Relaxed structures: SiGe5N8

In SiGe5N8, one Ge atom in 10 (site 3 of 5) was replaced by B, Al or Sb. All runs used one cell of 28 atoms, in which the atoms and the lattice relaxed.

B substituting for Ge (site 3 of 5) in SiGe5N8 (Pm), 1 in 10, spin-polarized, relaxed in PBEsol (Quantum ESPRESSO):
28
Lattice="0 0 -6.0166 3.9515 -6.8437 0 -7.8788 0.014 0" pbc="T T T"
Ge 1.357 -5.585 -5.037
Si -1.606 -5.14 -5.037
N -4.955 -4.644 -5.037
N -0.029 -4.369 -5.037
B 0.217 -2.79 -5.037
N -1.226 -2.132 -5.037
N -5.372 -0.039 -5.037
N 1.019 -2.365 -3.698
N 1.417 -6.655 -3.564
N -3.929 -2.246 -3.554
Ge -2.191 -1.616 -3.577
Ge -5.442 -1.162 -3.579
N -2.428 -4.755 -3.525
Ge -4.146 -4.062 -3.536
Ge 1.413 -5.712 -2.029
Si -1.672 -5.267 -2.029
N -5.031 -4.556 -2.029
N -0.06 -4.635 -2.029
Ge 0.287 -2.822 -2.029
N -1.362 -2.038 -2.029
N -5.543 -0.165 -2.029
N 1.417 -6.655 -0.493
N -2.428 -4.755 -0.532
Ge -4.146 -4.062 -0.521
N -3.929 -2.246 -0.503
Ge -2.191 -1.616 -0.48
Ge -5.442 -1.162 -0.479
N 1.019 -2.365 -0.359

Al substituting for Ge (site 3 of 5) in SiGe5N8 (Pm), 1 in 10, spin-polarized, relaxed in PBEsol (Quantum ESPRESSO):
28
Lattice="0 0 -6.0942 3.9645 -6.9157 0 -7.9986 -0.0402 0" pbc="T T T"
Ge 1.381 -5.741 -5.102
Si -1.688 -5.321 -5.102
N -5.101 -4.708 -5.102
N -0.087 -4.659 -5.102
Al 0.243 -2.828 -5.102
N -1.457 -2.119 -5.102
N -5.519 -0.149 -5.102
N 1.41 -6.74 -3.575
N -2.499 -4.862 -3.579
Ge -4.239 -4.164 -3.58
N -4.029 -2.326 -3.569
N 1.108 -2.298 -3.574
Ge -2.315 -1.648 -3.591
Ge -5.493 -1.179 -3.57
Ge 1.396 -5.742 -2.055
Si -1.695 -5.3 -2.055
N -5.097 -4.709 -2.055
N -0.075 -4.629 -2.055
Ge 0.266 -2.793 -2.055
N -1.458 -2.13 -2.055
N -5.477 -0.119 -2.055
N 1.41 -6.74 -0.534
N -2.499 -4.862 -0.531
Ge -4.239 -4.164 -0.53
N -4.029 -2.326 -0.541
N 1.108 -2.298 -0.535
Ge -2.315 -1.648 -0.519
Ge -5.493 -1.179 -0.54

Sb substituting for Ge (site 3 of 5) in SiGe5N8 (Pm), 1 in 10, relaxed in PBEsol (Quantum ESPRESSO):
28
Lattice="0 0 -6.1936 3.8668 -6.9074 0 -7.9866 -0.1457 0" pbc="T T T"
Ge 1.378 -5.895 -5.185
Si -1.789 -5.409 -5.185
N -0.151 -4.892 -5.185
N -5.191 -4.8 -5.185
Sb 0.404 -2.9 -5.185
N -1.553 -2.295 -5.185
N -5.531 -0.236 -5.185
N 1.442 -6.838 -3.615
N -2.559 -4.942 -3.637
Ge -4.299 -4.256 -3.632
N -4.108 -2.419 -3.646
Ge -2.389 -1.777 -3.637
Ge -5.456 -1.171 -3.593
N 0.916 -1.897 -3.48
Ge 1.353 -5.804 -2.088
Si -1.705 -5.276 -2.088
N -5.182 -4.773 -2.088
N -0.071 -4.617 -2.088
Ge 0.174 -2.773 -2.088
N -1.621 -2.374 -2.088
N -5.283 -0.1 -2.088
N 0.916 -1.897 -0.697
N 1.442 -6.838 -0.561
Ge -5.456 -1.171 -0.584
N -2.559 -4.942 -0.54
Ge -4.299 -4.256 -0.545
N -4.108 -2.419 -0.531
Ge -2.389 -1.777 -0.54
